Cd3HgS3Se (Cm)

The starting structure is that of CdS (P6_3mc), with 1/4 of the Cd replaced by Hg and 1/4 of the S replaced by Se in one ordered arrangement.

We optimised the atoms and lattice with plane-wave HSE06 in our DFT code, keeping the symmetry. For comparison we relaxed it with r2SCAN (our DFT code) and the machine-learned potential MACE-MPA-0.

Computing times, on virtual CPUs of a shared AMD EPYC server
Method | k-points | One run
HSE06 (our DFT code) | 6×4×6 | 2.3 min on 4 CPUs
HSE06 (VASP) | 4×2×4 | not given
r2SCAN (our DFT code) | 6×4×6 | 2 min on 1 CPU
r2SCAN+D4 (our DFT code) | 6×4×6 | 81 s on 2 CPUs
HSEsol (our DFT code) | 4×2×4 | 2.3 min on 1 CPU
MACE-MPA-0 | n/a | under 1 s on 1 CPU
One run is the wall time to compute the 8-atom cell from scratch, at fixed geometry with those k-points, plus any analysis of its bands, orbitals and charges, which differs between methods. Semilocal runs correct the energies, forces and stresses of HSE06 (VASP) and HSEsol (our DFT code) for a coarse k-mesh, and a single run's time leaves them out.

Spin-orbit coupling is left out of the properties listed below, though the crystal holds Hg. The formation energy's elemental references include the S8 molecule.

The crystal is monoclinic (Cm). Its primitive cell in extended XYZ format, in Å:
8
Lattice="0 4.2203 0 3.429 0 -6.4432 -7.7797 -2.1101 -0.0103" pbc="T T T"
S 1.581 0 -4.681
S -0.191 2.11 -1.478
S -2.639 0 -4.183
Se -4.376 2.11 -0.929
Cd -0.694 0 -5.825
Cd 1.069 0 -2.178
Cd -4.913 0 -5.39
Hg -2.443 2.11 -2.73

Hg has 3 S at 2.57 to 2.58 and 1 Se at 2.64 Å.

Property | HSE06 | r2SCAN | MACE-MPA-0
Band gap (eV) | 1.41 | 0.89 | n/a
Formation energy (eV/atom) | −0.646 | −0.660 | −0.518
Volume per atom (Å³) | 26.46 | 26.39 | 27.45
Bulk modulus (GPa) | n/a | n/a | 47
Harmonic-mean electron mass (m_e) | n/a | 0.102 | n/a
Harmonic-mean hole mass (m_e) | n/a | 0.27 | n/a

In HSE06 the gap is direct; the valence edge is mainly S p and Se p; the conduction edge is mainly Cd s, S s and Hg s. vdW-DF2 typically makes a semiconductor's gap 1.0 eV too narrow. VdW-DF2 in the program VASP disagrees on the band gap, giving 0.28 eV. Local-orbital LDA in the program SIESTA disagrees on the band gap, giving 0.42 eV.

At 0 K, PBEsol in our DFT code finds no imaginary vibration at the zone centre.